Relaxed structures: In6Se5S

Sheets with different numbers of layers were taken from layered In6Se5S, stacked as in the bulk. Each sheet stands free in vacuum, and its atoms and in-plane lattice relaxed.

In6Se5S (Cm), relaxed in PBE+D3(BJ) (GPAW):
{"group": "Cm", "cell": {"a": 16.648, "b": 4.001, "c": 12.379, "beta": 123.82}, "sites": [["In", "2a", 0.1488, 0, 0.962], ["In", "2a", 0.1649, 0.5, 0.3329], ["In", "2a", 0.3148, 0.5, 0.2955], ["In", "2a", 0.3344, 0, 0.6708], ["In", "2a", 0.4838, 0, 0.6314], ["In", "2a", 0.4974, 0.5, 0.9965], ["S", "2a", 0.3265, 0.5, 0.793], ["Se", "2a", 0.1094, 0, 0.7234], ["Se", "2a", 0.1532, 0, 0.4646], ["Se", "2a", 0.2741, 0.5, 0.0561], ["Se", "2a", 0.4402, 0, 0.3903], ["Se", "2a", 0.4833, 0, 0.1258]]}

A sheet of In6Se5S (Cm), 1 layer, relaxed in PBE+D3(BJ) (GPAW):
12
Lattice="10.5388 -0.0024 0 -0.7551 3.9198 0 0 0 18.4092" pbc="T T F"
Se 9.064 1.746 6.488
Se 5.238 3.042 6.48
S 2.259 0.435 6.67
In 0.029 0.006 7.809
In 6.777 1.306 7.778
In 2.979 2.606 7.804
In 0.003 0.001 10.595
In 6.775 1.305 10.566
In 3 2.611 10.591
Se 2.26 0.435 11.913
Se 9.025 1.739 11.896
Se 5.272 3.048 11.881

A sheet of In6Se5S (Cm), 2 layers, relaxed in PBE+D3(BJ) (GPAW):
24
Lattice="10.5514 -0.0025 0 -0.7561 3.9247 0 0 0 26.6855" pbc="T T F"
Se 9.075 1.748 6.477
Se 5.24 3.045 6.482
S 2.266 0.436 6.67
In 0.028 0.005 7.795
In 6.787 1.307 7.768
In 2.979 2.609 7.808
In 0.002 0 10.579
In 6.788 1.308 10.554
In 2.995 2.612 10.596
Se 2.25 0.433 11.906
Se 9.041 1.742 11.875
Se 5.281 3.052 11.858
Se 4.5 0.867 14.783
Se 7.566 3.493 14.789
S 0.752 2.18 14.942
In 2.225 0.429 16.074
In 9.078 1.749 16.094
In 5.28 3.052 16.076
In 2.249 0.433 18.863
In 9.049 1.743 18.879
In 5.275 3.051 18.86
Se 4.518 0.87 20.162
Se 0.759 2.181 20.189
Se 7.532 3.486 20.179
